Relaxed structures: Bi2Sb4Se2Te7

In Bi2Sb4Se2Te7, one Bi atom in 4 (next to 2 Se and 4 Te) was replaced by Ge, Sn or Hf. All runs used one cell of 30 atoms, in which the atoms and the lattice relaxed.

Bi2Sb4Se2Te7 (P1), relaxed in PBEsol:
30
Lattice="-0.0203 -8.4839 -0.012 10.3098 0.0245 0.0348 -2.6457 2.1298 10.7348" pbc="T T T"
Sb 8.093 -6.335 0.634
Sb 8.104 -2.093 0.64
Te 6.141 -4.212 1.405
Te 6.151 0.03 1.411
Te 3.337 -6.363 2.06
Te 3.347 -2.121 2.066
Bi 1.311 -4.238 2.86
Bi 1.321 0.004 2.866
Te 9.286 -6.331 3.585
Te 9.297 -2.089 3.591
Bi 7.046 -4.214 4.377
Bi 7.056 0.028 4.383
Se 5.293 -6.329 5.275
Se 5.304 -2.087 5.281
Te 2.368 -4.241 5.732
Te 2.378 0.001 5.738
Sb 0.395 -6.358 6.424
Sb 0.406 -2.116 6.43
Te 8.479 -4.212 7.214
Te 8.489 0.03 7.22
Sb 6.272 -6.333 7.891
Sb 6.282 -2.091 7.897
Se 4.593 -4.205 8.723
Se 4.604 0.037 8.729
Te 1.517 -6.363 9.16
Te 1.527 -2.121 9.166
Sb -0.411 -4.238 10.006
Sb -0.401 0.004 10.012
Te -2.643 -6.358 10.671
Te -2.633 -2.116 10.677

Ge substituting for Bi (next to 2 Se and 4 Te) in Bi2Sb4Se2Te7 (P1), 1 in 4, relaxed in PBEsol:
30
Lattice="-0.0317 -8.3534 -0.0195 10.2123 0.0397 -0.0055 -2.6591 2.1031 10.7021" pbc="T T T"
Sb 7.952 -6.258 0.62
Sb 7.996 -2.026 0.648
Te 6.023 -4.126 1.377
Te 6.058 0.039 1.555
Te 3.312 -2.126 2.028
Te 3.316 -6.225 2.054
Bi 1.34 0.007 2.834
Bi 1.141 -4.162 2.856
Te 9.138 -6.276 3.56
Te 9.147 -1.972 3.565
Bi 6.973 -4.134 4.336
Ge 6.918 0.049 4.412
Se 5.244 -6.338 5.164
Se 5.267 -1.901 5.169
Te 2.387 -4.172 5.668
Te 2.411 0.003 5.708
Sb 0.42 -6.252 6.398
Sb 0.409 -2.077 6.382
Te 8.373 -4.126 7.148
Te 8.374 0.049 7.075
Sb 6.146 -6.239 7.784
Sb 6.169 -2.008 7.786
Se 4.447 -4.136 8.647
Se 4.464 0.067 8.671
Te 1.541 -6.27 9.143
Te 1.545 -2.083 9.107
Sb -0.439 -0.002 9.924
Sb -0.382 -4.163 9.977
Te -2.665 -6.25 10.621
Te 7.547 -2.044 10.62

Sn substituting for Bi (next to 2 Se and 4 Te) in Bi2Sb4Se2Te7 (P1), 1 in 4, relaxed in PBEsol:
30
Lattice="-0.0147 -8.4069 -0.0074 10.2169 0.0183 -0.0187 -2.6785 2.1066 10.7513" pbc="T T T"
Sb 8 -6.3 0.608
Sb 8.023 -2.07 0.611
Te 6.057 -4.177 1.376
Te 6.052 0.018 1.42
Te 3.342 -6.277 2.067
Te 3.347 -2.124 2.062
Bi 1.349 0.003 2.845
Bi 1.217 -4.192 2.872
Te 9.185 -2.05 3.549
Te 9.184 -6.306 3.555
Bi 6.959 -4.182 4.356
Sn 6.922 0.02 4.385
Se 5.179 -6.305 5.236
Se 5.18 -2.055 5.234
Te 2.373 -4.208 5.713
Te 2.377 0.002 5.738
Sb 0.39 -6.309 6.428
Sb 0.393 -2.1 6.41
Te 8.367 -4.181 7.181
Te 8.376 0.019 7.166
Sb 6.154 -6.294 7.844
Sb 6.149 -2.078 7.846
Se 4.459 -4.182 8.7
Se 4.466 0.03 8.704
Te 1.514 -2.098 9.141
Te 1.52 -6.312 9.167
Sb -0.397 -4.194 10.029
Sb -0.438 -0.002 9.999
Te -2.656 -6.301 10.684
Te -2.661 -2.104 10.679

Hf substituting for Bi (next to 2 Se and 4 Te) in Bi2Sb4Se2Te7 (P1), 1 in 4, relaxed in PBEsol:
30
Lattice="-0.0125 -8.536 -0.0495 10.2345 0.0172 0.0521 -2.6117 2.1925 10.6814" pbc="T T T"
Sb 8.038 -6.381 0.629
Sb 8 -2.104 0.646
Te 6.084 -4.258 1.377
Te 6.175 0.052 1.714
Te 3.281 -6.36 2.015
Te 3.308 -2.168 2.015
Bi 1.28 -4.269 2.808
Bi 1.364 0.009 2.874
Te 9.143 -6.471 3.582
Te 9.134 -1.982 3.619
Bi 7.068 -4.249 4.285
Hf 7.086 0.034 4.44
Se 5.469 -6.583 5.095
Se 5.461 -1.88 5.124
Te 2.334 -4.226 5.669
Te 2.38 0.036 5.723
Sb 0.445 -6.362 6.397
Sb 0.418 -2.098 6.394
Te 8.369 0.058 7.067
Te 8.408 -4.206 7.166
Sb 6.226 -2.055 7.845
Sb 6.223 -6.356 7.864
Se 4.566 -4.209 8.667
Se 4.545 0.073 8.713
Te 1.531 -6.341 9.121
Te 1.521 -2.084 9.119
Sb -0.433 -4.211 9.903
Sb -0.36 0.058 9.942
Te 7.593 -6.337 10.626
Te 7.581 -2.048 10.635
